Relaxed structures: Ga2AlN3

Biaxial strain was applied to Ga2AlN3 in the (0001) plane. Positive strain is tensile. The atoms and the rest of the lattice relaxed, so that the only stress is the imposed one.

Ga2AlN3 (P3m1), -0.5% biaxial strain in the (0001) plane, relaxed in PBEsol (VASP):
{"group": "P3m1", "cell": {"a": 3.143, "c": 15.406}, "sites": [["Al", "1a", 0, 0, 0.8354], ["Al", "1c", "2/3", "1/3", 0.9968], ["Ga", "1a", 0, 0, 0.1628], ["Ga", "1a", 0, 0, 0.501], ["Ga", "1c", "2/3", "1/3", 0.3319], ["Ga", "1c", "2/3", "1/3", 0.6704], ["N", "1a", 0, 0, 0.2896], ["N", "1a", 0, 0, 0.6278], ["N", "1a", 0, 0, 0.9584], ["N", "1c", "2/3", "1/3", 0.1198], ["N", "1c", "2/3", "1/3", 0.4587], ["N", "1c", "2/3", "1/3", 0.7975]]}

Ga2AlN3 (P3m1), -1% biaxial strain in the (0001) plane, relaxed in PBEsol (VASP):
{"group": "P3m1", "cell": {"a": 3.127, "c": 15.444}, "sites": [["Al", "1a", 0, 0, 0.8356], ["Al", "1c", "2/3", "1/3", 0.997], ["Ga", "1a", 0, 0, 0.1631], ["Ga", "1a", 0, 0, 0.5013], ["Ga", "1c", "2/3", "1/3", 0.3321], ["Ga", "1c", "2/3", "1/3", 0.6706], ["N", "1a", 0, 0, 0.2893], ["N", "1a", 0, 0, 0.6276], ["N", "1a", 0, 0, 0.9582], ["N", "1c", "2/3", "1/3", 0.1196], ["N", "1c", "2/3", "1/3", 0.4585], ["N", "1c", "2/3", "1/3", 0.7973]]}

Ga2AlN3 (P3m1), -1.5% biaxial strain in the (0001) plane, other dimensions held, relaxed in PBEsol (VASP):
{"group": "P3m1", "cell": {"a": 3.111, "c": 15.367}, "sites": [["Al", "1a", 0, 0, 0.8356], ["Al", "1c", "2/3", "1/3", 0.997], ["Ga", "1a", 0, 0, 0.1631], ["Ga", "1a", 0, 0, 0.5013], ["Ga", "1c", "2/3", "1/3", 0.3322], ["Ga", "1c", "2/3", "1/3", 0.6707], ["N", "1a", 0, 0, 0.2893], ["N", "1a", 0, 0, 0.6276], ["N", "1a", 0, 0, 0.9582], ["N", "1c", "2/3", "1/3", 0.1195], ["N", "1c", "2/3", "1/3", 0.4584], ["N", "1c", "2/3", "1/3", 0.7973]]}
